Ga2TeSe (P4mm)

Ga2TeSe was modelled from In2TeSe (P4mm) by replacing In by Ga.

How was it computed?
The geometry is from PBEsol (our DFT code, 420 eV cutoff) under symmetry constraints. Values from the hybrid HSE06 (our DFT code) follow a separate relaxation.

Computing times, on virtual CPUs of a shared AMD EPYC server
Method | k-points | One run
PBEsol (our DFT code) | 9×9×6 | 29 s on 1 CPU
r2SCAN (our DFT code) | 9×9×6 | 37 s on 1 CPU
OFR2 (VASP) | 9×9×6 | not given
HSE06 (our DFT code) | 7×7×5 | 69 s on 2 CPUs
One run is the wall time to compute the 4-atom cell from scratch, at fixed geometry with those k-points, plus any analysis of its bands, orbitals and charges, which differs between methods.

The plasma energy is the unscreened one, from the bands' slopes on the Fermi surface, which was sampled on a fine grid of its own, and not on the k-mesh. It is not the plasmon's energy, which is shifted by transitions between bands. Among metals that have been measured, Drude fits to optical data mostly come within 10% of such values for simple and noble metals. They are up to about 40% lower for transition metals and their compounds, and lower still for strongly correlated ones. The mean over directions is a root mean square, and can be far from the value in any one direction: here the values in the basal plane and along c differ by a factor of up to 1.6. The resistivity is only the part that phonons cause in a perfect, ordered crystal, by the Boltzmann equation with harmonic phonons and no thermal expansion. In tests, half of 74 compounds measured 1.1 to 2 times r2SCAN's value, or 1.2 to 2.1 times PBEsol's, in part from their defects. A quarter measured more, carbides often several times as much, and a few about a third less than was computed. The mean over directions is the inverse of the mean conductivity, and is near a polycrystal's value. HSE06 tends to make a metal's bands too wide and its moments too large, so a GGA is often nearer to measurement.

Where are the atoms?
data_Ga2TeSe
_symmetry_space_group_name_H-M 'P4mm'
_symmetry_Int_Tables_number 99
_cell_length_a 3.932
_cell_length_b 3.932
_cell_length_c 5.908
_cell_angle_alpha 90
_cell_angle_beta 90
_cell_angle_gamma 90
loop_
_atom_site_label
_atom_site_fract_x
_atom_site_fract_y
_atom_site_fract_z
Se1 0.5 0.5 0.0108
Ga1 0 0 0.007
Ga2 0.5 0.5 0.4357
Te1 0 0 0.516

What does the calculation predict?
Property | PBEsol | HSE06
Formation energy (eV/atom) | −0.295 | −0.301
Volume per atom (Å³) | 22.83 | 23.86
Resistivity from phonons at 300 K (mean over directions), in μΩ cm | 28.7 | n/a
Drude plasma energy (mean over directions), in eV | 6.42 | n/a

It has no band gap in PBEsol. It has none in HSE06 either.

What is known of its stability?
At 0 K, PBEsol finds no imaginary vibration in a supercell of 72 atoms, though r2SCAN in our DFT code finds an imaginary vibration in a supercell of 576 atoms, which may only come from too few k-points.